Relaxed structures: V6CN5

Biaxial strain was applied to V6CN5 in the (001) plane. Positive strain is tensile. Indices refer to the conventional cell of the ordered crystal (P2/m). On the cubic axes of the simpler crystal in which C and N aren't told apart, (001) is of the type {111}. The atoms and the rest of the lattice relaxed, so that the only stress is the imposed one.

V6CN5 (P2/m), -1% biaxial strain in the (001) plane, relaxed in r2SCAN (VASP):
{"group": "P2/m", "cell": {"a": 4.986, "b": 2.874, "c": 7.204, "beta": 90.03}, "sites": [["C", "1e", 0.5, 0.5, 0], ["N", "1a", 0, 0, 0], ["N", "2m", 0.3331, 0, 0.3356], ["N", "2n", 0.1652, 0.5, 0.6681], ["V", "1c", 0, 0, 0.5], ["V", "1h", 0.5, 0.5, 0.5], ["V", "2m", 0.3433, 0, 0.838], ["V", "2n", 0.179, 0.5, 0.1641]]}

V6CN5 (P2/m), -1% biaxial strain in the (001) plane, relaxed in PBEsol (Quantum ESPRESSO):
{"group": "P2/m", "cell": {"a": 4.947, "b": 2.851, "c": 7.145, "beta": 90.01}, "sites": [["C", "1e", 0.5, 0.5, 0], ["N", "1a", 0, 0, 0], ["N", "2m", 0.3334, 0, 0.335], ["N", "2n", 0.1657, 0.5, 0.6675], ["V", "1c", 0, 0, 0.5], ["V", "1h", 0.5, 0.5, 0.5], ["V", "2m", 0.34, 0, 0.8374], ["V", "2n", 0.176, 0.5, 0.165]]}

V6CN5 (P2/m), +1% biaxial strain in the (001) plane, relaxed in r2SCAN (VASP):
{"group": "P2/m", "cell": {"a": 5.087, "b": 2.932, "c": 7.092, "beta": 90.12}, "sites": [["C", "1e", 0.5, 0.5, 0], ["N", "1a", 0, 0, 0], ["N", "2m", 0.3326, 0, 0.3358], ["N", "2n", 0.1651, 0.5, 0.6674], ["V", "1c", 0, 0, 0.5], ["V", "1h", 0.5, 0.5, 0.5], ["V", "2m", 0.3433, 0, 0.8362], ["V", "2n", 0.1796, 0.5, 0.1631]]}

V6CN5 (P2/m), +1% biaxial strain in the (001) plane, relaxed in PBEsol (Quantum ESPRESSO):
{"group": "P2/m", "cell": {"a": 5.047, "b": 2.909, "c": 7.027, "beta": 90.05}, "sites": [["C", "1e", 0.5, 0.5, 0], ["N", "1a", 0, 0, 0], ["N", "2m", 0.3331, 0, 0.3355], ["N", "2n", 0.1656, 0.5, 0.6672], ["V", "1c", 0, 0, 0.5], ["V", "1h", 0.5, 0.5, 0.5], ["V", "2m", 0.3408, 0, 0.836], ["V", "2n", 0.1769, 0.5, 0.1648]]}

V6CN5 (P2/m), +2% biaxial strain in the (001) plane, relaxed in r2SCAN (VASP):
{"group": "P2/m", "cell": {"a": 5.137, "b": 2.961, "c": 7.035, "beta": 90.17}, "sites": [["C", "1e", 0.5, 0.5, 0], ["N", "1a", 0, 0, 0], ["N", "2m", 0.3321, 0, 0.336], ["N", "2n", 0.1651, 0.5, 0.6671], ["V", "1c", 0, 0, 0.5], ["V", "1h", 0.5, 0.5, 0.5], ["V", "2m", 0.3441, 0, 0.8349], ["V", "2n", 0.1797, 0.5, 0.1627]]}

V6CN5 (P2/m), +2% biaxial strain in the (001) plane, relaxed in PBEsol (Quantum ESPRESSO):
{"group": "P2/m", "cell": {"a": 5.097, "b": 2.938, "c": 6.966, "beta": 90.07}, "sites": [["C", "1e", 0.5, 0.5, 0], ["N", "1a", 0, 0, 0], ["N", "2m", 0.3328, 0, 0.3358], ["N", "2n", 0.1655, 0.5, 0.6669], ["V", "1c", 0, 0, 0.5], ["V", "1h", 0.5, 0.5, 0.5], ["V", "2m", 0.3415, 0, 0.8349], ["V", "2n", 0.177, 0.5, 0.1649]]}

V6CN5 (P2/m), +2% biaxial strain in the (001) plane, other dimensions held, relaxed in r2SCAN (VASP):
{"group": "P2/m", "cell": {"a": 5.137, "b": 2.961, "c": 7.147, "beta": 90.08}, "sites": [["C", "1e", 0.5, 0.5, 0], ["N", "1a", 0, 0, 0], ["N", "2m", 0.3323, 0, 0.3358], ["N", "2n", 0.1653, 0.5, 0.6672], ["V", "1c", 0, 0, 0.5], ["V", "1h", 0.5, 0.5, 0.5], ["V", "2m", 0.3451, 0, 0.8358], ["V", "2n", 0.1805, 0.5, 0.1622]]}

V6CN5 (P2/m), +2% biaxial strain in the (001) plane, other dimensions held, relaxed in PBEsol (Quantum ESPRESSO):
{"group": "P2/m", "cell": {"a": 5.097, "b": 2.938, "c": 7.086, "beta": 90.02}, "sites": [["C", "1e", 0.5, 0.5, 0], ["N", "1a", 0, 0, 0], ["N", "2m", 0.333, 0, 0.3356], ["N", "2n", 0.1656, 0.5, 0.6671], ["V", "1c", 0, 0, 0.5], ["V", "1h", 0.5, 0.5, 0.5], ["V", "2m", 0.3422, 0, 0.8359], ["V", "2n", 0.1779, 0.5, 0.1644]]}
